Relaxed structures: MnIn

In MnIn, a fraction x of the Mn atoms was replaced by Cu. Every composition used one cell of 8 atoms with 4 of these sites, and the atoms and the lattice relaxed.

MnIn (P4/mmm), spin-polarized, relaxed in PBEsol (our DFT code):
{"group": "P4/mmm", "cell": {"a": 2.901, "c": 3.865}, "sites": [["In", "1d", 0.5, 0.5, 0.5], ["Mn", "1a", 0, 0, 0]]}

MnIn (P4/mmm), spin-polarized, relaxed in BEEF-vdW (VASP):
{"group": "P4/mmm", "cell": {"a": 3.033, "c": 3.993}, "sites": [["In", "1d", 0.5, 0.5, 0.5], ["Mn", "1a", 0, 0, 0]]}

MnIn (P4/mmm), spin-polarized, relaxed in AM05 (VASP):
{"group": "P4/mmm", "cell": {"a": 2.907, "c": 3.846}, "sites": [["In", "1d", 0.5, 0.5, 0.5], ["Mn", "1a", 0, 0, 0]]}

MnIn (P4/mmm), spin-polarized, relaxed in HISS (our DFT code) (doubtful):
{"group": "P4/mmm", "cell": {"a": 3.09, "c": 4.309}, "sites": [["In", "1d", 0.5, 0.5, 0.5], ["Mn", "1a", 0, 0, 0]]}

Mn3CuIn4 (I4/mmm), spin-polarized, not the ground state, relaxed in BEEF-vdW (VASP):
{"group": "I4/mmm", "cell": {"a": 6.158, "c": 7.677}, "sites": [["Cu", "2a", 0, 0, 0], ["In", "8f", 0.25, 0.25, 0.25], ["Mn", "2b", 0, 0, 0.5], ["Mn", "4c", 0, 0.5, 0]]}

Mn3CuIn4 (I4/mmm), spin-polarized, not the ground state, relaxed in r2SCAN (our DFT code) (doubtful):
{"group": "I4/mmm", "cell": {"a": 6.05, "c": 7.941}, "sites": [["Cu", "2a", 0, 0, 0], ["In", "8f", 0.25, 0.25, 0.25], ["Mn", "2b", 0, 0, 0.5], ["Mn", "4c", 0, 0.5, 0]]}

MnCuIn2 (P4/mmm), spin-polarized, relaxed in PBEsol (our DFT code):
{"group": "P4/mmm", "cell": {"a": 4.234, "c": 3.668}, "sites": [["Cu", "1a", 0, 0, 0], ["In", "2e", 0, 0.5, 0.5], ["Mn", "1c", 0.5, 0.5, 0]]}

MnCuIn2 (P4/mmm), spin-polarized, relaxed in BEEF-vdW (VASP):
{"group": "P4/mmm", "cell": {"a": 4.4, "c": 3.751}, "sites": [["Cu", "1a", 0, 0, 0], ["In", "2e", 0, 0.5, 0.5], ["Mn", "1c", 0.5, 0.5, 0]]}

MnCuIn2 (P4/mmm), spin-polarized, relaxed in AM05 (VASP):
{"group": "P4/mmm", "cell": {"a": 4.245, "c": 3.647}, "sites": [["Cu", "1a", 0, 0, 0], ["In", "2e", 0, 0.5, 0.5], ["Mn", "1c", 0.5, 0.5, 0]]}

MnCuIn2 (P4/mmm), spin-polarized, relaxed in r2SCAN (our DFT code):
{"group": "P4/mmm", "cell": {"a": 4.268, "c": 3.851}, "sites": [["Cu", "1a", 0, 0, 0], ["In", "2e", 0, 0.5, 0.5], ["Mn", "1c", 0.5, 0.5, 0]]}

MnCuIn2 (P4/mmm), spin-polarized, relaxed in HSE06 (our DFT code) (doubtful):
{"group": "P4/mmm", "cell": {"a": 4.276, "c": 4.102}, "sites": [["Cu", "1a", 0, 0, 0], ["In", "2e", 0, 0.5, 0.5], ["Mn", "1c", 0.5, 0.5, 0]]}

MnCuIn2 (P4/mmm), spin-polarized, relaxed in HISS (our DFT code) (doubtful):
{"group": "P4/mmm", "cell": {"a": 4.257, "c": 4.178}, "sites": [["Cu", "1a", 0, 0, 0], ["In", "2e", 0, 0.5, 0.5], ["Mn", "1c", 0.5, 0.5, 0]]}

CuIn (P4/mmm), relaxed in PBEsol (our DFT code):
{"group": "P4/mmm", "cell": {"a": 3.012, "c": 3.686}, "sites": [["Cu", "1a", 0, 0, 0], ["In", "1d", 0.5, 0.5, 0.5]]}

CuIn (P4/mmm), relaxed in BEEF-vdW (VASP):
{"group": "P4/mmm", "cell": {"a": 3.146, "c": 3.736}, "sites": [["Cu", "1a", 0, 0, 0], ["In", "1d", 0.5, 0.5, 0.5]]}

CuIn (P4/mmm), relaxed in AM05 (VASP):
{"group": "P4/mmm", "cell": {"a": 3.01, "c": 3.69}, "sites": [["Cu", "1a", 0, 0, 0], ["In", "1d", 0.5, 0.5, 0.5]]}

CuIn (P4/mmm), relaxed in r2SCAN (our DFT code):
{"group": "P4/mmm", "cell": {"a": 3.028, "c": 3.713}, "sites": [["Cu", "1a", 0, 0, 0], ["In", "1d", 0.5, 0.5, 0.5]]}

CuIn (P4/mmm), relaxed in HSE06 (our DFT code):
{"group": "P4/mmm", "cell": {"a": 3.117, "c": 3.599}, "sites": [["Cu", "1a", 0, 0, 0], ["In", "1d", 0.5, 0.5, 0.5]]}
